Relaxed structures: BaZrF6

In BaZrF6, one F atom in 24 (3-fold site) was replaced by Cl or Br. All runs used one cell of 32 atoms, in which the atoms and the lattice relaxed.

BaZrF6 (Cmme), relaxed in PBEsol:
{"group": "Cmme", "cell": {"a": 7.608, "b": 11.346, "c": 5.492}, "sites": [["Ba", "4g", 0, 0.25, 0.4429], ["F", "8m", 0, 0.0694, 0.1523], ["F", "16o", 0.1926, 0.1259, 0.7492], ["Zr", "4a", 0.25, 0, 0]]}

Cl substituting for F (3-fold site) in BaZrF6 (Cmme), 1 in 24, relaxed in PBEsol:
32
Lattice="-7.5959 -0.0085 -0.0152 3.8014 -5.86 5.4544 3.8155 5.7479 5.3325" pbc="T T T"
F -3.824 0.651 0.878
F -6.137 1.403 1.332
F -1.517 1.266 1.545
Ba -3.774 -2.904 3.039
Ba 0.032 2.856 2.962
F 1.542 -1.411 3.896
F 2.274 1.384 4.043
F -1.411 -1.524 4.052
F -1.472 -4.288 4.153
F 1.385 -4.268 4.293
F -3.678 -0.658 4.427
F -0.112 0.71 4.544
Cl -2.515 2.133 4.649
F -3.864 -4.968 4.659
Zr 1.963 -0.093 5.386
Zr -1.839 -0.137 5.482
F 3.848 4.906 6.075
F 0.104 -0.875 6.211
F 2.403 -1.797 6.438
F 3.765 0.413 6.502
F -1.419 4.205 6.527
F 1.509 4.216 6.621
F -2.246 -1.711 6.666
F 1.482 1.388 6.691
F -1.419 1.059 7.068
Ba -0.037 -2.997 7.588
Ba 3.845 2.783 7.68
F 1.463 -1.171 9.051
F 6.158 -1.524 9.361
F 3.825 -0.846 9.839
Zr 1.907 -0.121 10.707
Zr 5.714 -0.122 10.77

Cl substituting for F (3-fold site) in BaZrF6 (Cmme), 1 in 24, relaxed in r2SCAN:
32
Lattice="-7.5872 -0.076 -0.0421 3.7646 -5.9659 5.3618 3.881 5.9121 5.2351" pbc="T T T"
F 0.109 -0.778 0.829
F -3.848 0.531 0.935
F -2.245 -1.54 1.347
F -1.497 1.265 1.544
Ba -3.8 -3.011 3.039
Ba 0.061 2.926 2.965
F 1.539 -1.381 3.761
F 2.224 1.358 3.855
F 2.499 4.364 3.944
F -1.506 -4.481 3.973
F -1.378 -1.699 4.16
F -3.635 -0.665 4.287
F 1.34 -4.271 4.387
F -0.191 0.656 4.379
Cl -2.598 2.132 4.543
Zr 2.009 5.872 5.23
Zr 1.96 -0.063 5.267
Zr -1.856 -0.14 5.4
F 2.432 -1.85 6.202
F 0.146 -0.775 6.185
F -1.267 4.204 6.253
F 3.7 0.426 6.431
F 1.449 1.531 6.434
F -2.378 -4.476 6.495
F -2.236 -1.669 6.653
F -1.469 1.092 6.979
Ba -0.01 -3.076 7.284
Ba 3.881 2.886 7.533
F 1.596 -1.251 8.852
F 3.956 -0.734 9.572
F -0.027 0.667 9.676
Zr 1.972 -0.129 10.484

Cl substituting for F (3-fold site) in BaZrF6 (Cmme), 1 in 24, relaxed in HSE06:
32
Lattice="-7.6806 0.0406 -0.0104 3.8781 -5.9037 5.5417 3.8173 5.7368 5.4121" pbc="T T T"
F -3.861 0.731 0.842
F -6.195 1.431 1.36
F -1.537 1.275 1.536
Ba 0.03 2.851 2.991
Ba -3.791 -2.905 3.069
F 1.586 -1.45 4.018
F -1.431 -1.521 4.114
F 2.301 1.331 4.131
F -1.467 -4.307 4.236
F 1.432 -4.352 4.304
F -3.703 -0.674 4.544
F -0.136 0.703 4.605
Cl -2.531 2.141 4.7
F -3.892 -4.928 4.777
Zr -1.838 -0.134 5.549
Zr 2.014 -0.123 5.493
F 3.838 4.886 6.133
F 0.119 -0.891 6.27
F 2.427 -1.797 6.595
F 3.807 0.409 6.58
F 1.471 4.245 6.709
F -1.505 4.277 6.671
F -2.246 -1.685 6.757
F 1.505 1.361 6.78
F -1.419 1.057 7.129
Ba -0.027 -2.984 7.737
Ba 3.869 2.781 7.813
F 1.431 -1.148 9.23
F 6.185 -1.554 9.514
F 3.82 -0.925 10.044
Zr 5.761 -0.156 10.932
Zr 1.914 -0.133 10.885

Br substituting for F (3-fold site) in BaZrF6 (Cmme), 1 in 24, relaxed in HSE06:
32
Lattice="-8.0953 0.0901 0.1428 4.012 -5.8658 5.5635 3.8793 5.5838 5.3654" pbc="T T T"
F -3.877 0.472 0.638
F 0.14 -0.577 0.747
F -6.112 1.417 1.436
F -5.667 -1.404 1.575
F -1.764 1.383 1.686
Ba 0.264 2.675 2.794
Ba -3.792 -2.884 3.028
F 1.713 0.852 4.1
F -1.592 -1.507 4.251
F -1.588 -4.32 4.396
F 1.827 -1.799 4.359
F -0.994 1.033 4.401
F -0.862 4.262 4.444
F -3.951 -0.764 4.702
Br -3.656 2.188 4.939
F -4.414 -4.331 5.174
Zr -2.114 5.51 5.379
Zr 2.192 -5.735 5.619
Zr 2.311 -0.244 5.621
Zr -2.11 -0.048 5.601
F 0.25 -0.594 6.066
F 4.127 0.06 6.756
F 1.691 4.191 6.766
F 2.405 -1.797 6.943
F -2.109 -1.642 6.854
F 1.867 1.304 6.862
F -1.549 1.155 7.101
Ba 0.093 -2.868 7.481
Ba 4.027 2.726 7.992
F 0.785 -0.837 9.346
F 5.227 0.956 9.533
F 6.079 -1.621 9.63
